Relaxed structures: Pt6Ga8Si

In Pt6Ga8Si, every Ga atom was replaced by Al or In. Each began in the structure of Pt6Ga8Si, and the atoms and the lattice relaxed within its symmetry.

Pt6Ga8Si (R-3), relaxed in r2SCAN (our DFT code):
{"group": "R-3", "cell": {"a": 7.278, "c": 15.937}, "sites": [["Ga", "6c", 0, 0, 0.3338], ["Ga", "18f", 0.0027, 0.3426, 0.8804], ["Pt", "18f", 0.001, 0.3232, 0.0556], ["Si", "3a", 0, 0, 0]]}

Pt6Ga8Si (R-3), relaxed in PBEsol (VASP):
{"group": "R-3", "cell": {"a": 7.277, "c": 15.845}, "sites": [["Ga", "6c", 0, 0, 0.3339], ["Ga", "18f", 0.0027, 0.3422, 0.8804], ["Pt", "18f", 0.0009, 0.3238, 0.0545], ["Si", "3a", 0, 0, 0]]}

Pt6Ga8Si (R-3), relaxed in PBEsol+SOC (our DFT code):
{"group": "R-3", "cell": {"a": 7.273, "c": 15.819}, "sites": [["Ga", "6c", 0, 0, 0.334], ["Ga", "18f", 0.0027, 0.3423, 0.8801], ["Pt", "18f", 0.0009, 0.3238, 0.0541], ["Si", "3a", 0, 0, 0]]}

Pt6Ga8Si (R-3), relaxed in r2SCAN+rVV10 (our DFT code):
{"group": "R-3", "cell": {"a": 7.252, "c": 15.882}, "sites": [["Ga", "6c", 0, 0, 0.3338], ["Ga", "18f", 0.0027, 0.3426, 0.8803], ["Pt", "18f", 0.001, 0.3235, 0.0553], ["Si", "3a", 0, 0, 0]]}

Pt6Ga8Si (R-3), relaxed in HSE06 (our DFT code):
{"group": "R-3", "cell": {"a": 7.295, "c": 15.875}, "sites": [["Ga", "6c", 0, 0, 0.334], ["Ga", "18f", 0.0027, 0.3422, 0.8802], ["Pt", "18f", 0.0009, 0.3232, 0.0543], ["Si", "3a", 0, 0, 0]]}

Pt6Al8Si (R-3), relaxed in PBEsol (VASP):
{"group": "R-3", "cell": {"a": 7.24, "c": 15.611}, "sites": [["Al", "6c", 0, 0, 0.3338], ["Al", "18f", 0.0023, 0.341, 0.8818], ["Pt", "18f", 0.0009, 0.3267, 0.0551], ["Si", "3a", 0, 0, 0]]}

Pt6Al8Si (R-3), relaxed in PBEsol+SOC (our DFT code):
{"group": "R-3", "cell": {"a": 7.235, "c": 15.587}, "sites": [["Al", "6c", 0, 0, 0.3338], ["Al", "18f", 0.0023, 0.341, 0.8816], ["Pt", "18f", 0.0009, 0.3266, 0.0547], ["Si", "3a", 0, 0, 0]]}

Pt6Al8Si (R-3), relaxed in HSE06 (our DFT code):
{"group": "R-3", "cell": {"a": 7.248, "c": 15.591}, "sites": [["Al", "6c", 0, 0, 0.3338], ["Al", "18f", 0.0023, 0.3408, 0.8816], ["Pt", "18f", 0.0009, 0.3267, 0.0545], ["Si", "3a", 0, 0, 0]]}

Pt6In8Si (R-3), relaxed in PBEsol (VASP):
{"group": "R-3", "cell": {"a": 7.703, "c": 16.849}, "sites": [["In", "6c", 0, 0, 0.336], ["In", "18f", 0.0085, 0.356, 0.8823], ["Pt", "18f", 0.0043, 0.306, 0.053], ["Si", "3a", 0, 0, 0]]}

Pt6In8Si (R-3), relaxed in PBEsol+SOC (our DFT code):
{"group": "R-3", "cell": {"a": 7.697, "c": 16.819}, "sites": [["In", "6c", 0, 0, 0.3359], ["In", "18f", 0.0082, 0.3556, 0.8821], ["Pt", "18f", 0.004, 0.3062, 0.0527], ["Si", "3a", 0, 0, 0]]}

Pt6In8Si (R-3), relaxed in r2SCAN+rVV10 (our DFT code):
{"group": "R-3", "cell": {"a": 7.702, "c": 16.865}, "sites": [["In", "6c", 0, 0, 0.3357], ["In", "18f", 0.0081, 0.3555, 0.8825], ["Pt", "18f", 0.004, 0.3064, 0.0535], ["Si", "3a", 0, 0, 0]]}

Pt6In8Si (R-3), relaxed in HSE06 (our DFT code):
{"group": "R-3", "cell": {"a": 7.737, "c": 16.868}, "sites": [["In", "6c", 0, 0, 0.3357], ["In", "18f", 0.0073, 0.3532, 0.8822], ["Pt", "18f", 0.0037, 0.3064, 0.0526], ["Si", "3a", 0, 0, 0]]}

Pt6Al8Si (R-3), held on the lattice of Pt6Ga8Si, relaxed in r2SCAN (our DFT code):
{"group": "R-3", "cell": {"a": 7.278, "c": 15.937}, "sites": [["Al", "6c", 0, 0, 0.3337], ["Al", "18f", 0.0023, 0.341, 0.882], ["Pt", "18f", 0.001, 0.3263, 0.0562], ["Si", "3a", 0, 0, 0]]}

Pt6Al8Si (R-3), held on the lattice of Pt6Ga8Si, relaxed in PBEsol (VASP):
{"group": "R-3", "cell": {"a": 7.277, "c": 15.844}, "sites": [["Al", "6c", 0, 0, 0.3338], ["Al", "18f", 0.0024, 0.3412, 0.8819], ["Pt", "18f", 0.001, 0.3263, 0.0555], ["Si", "3a", 0, 0, 0]]}

Pt6Al8Si (R-3), held on the lattice of Pt6Ga8Si, relaxed in PBEsol+SOC (our DFT code):
{"group": "R-3", "cell": {"a": 7.274, "c": 15.817}, "sites": [["Al", "6c", 0, 0, 0.3339], ["Al", "18f", 0.0024, 0.3412, 0.8817], ["Pt", "18f", 0.001, 0.3262, 0.0551], ["Si", "3a", 0, 0, 0]]}

Pt6Al8Si (R-3), held on the lattice of Pt6Ga8Si, relaxed in HSE06 (our DFT code):
{"group": "R-3", "cell": {"a": 7.295, "c": 15.877}, "sites": [["Al", "6c", 0, 0, 0.3339], ["Al", "18f", 0.0025, 0.3411, 0.8817], ["Pt", "18f", 0.001, 0.3261, 0.0551], ["Si", "3a", 0, 0, 0]]}
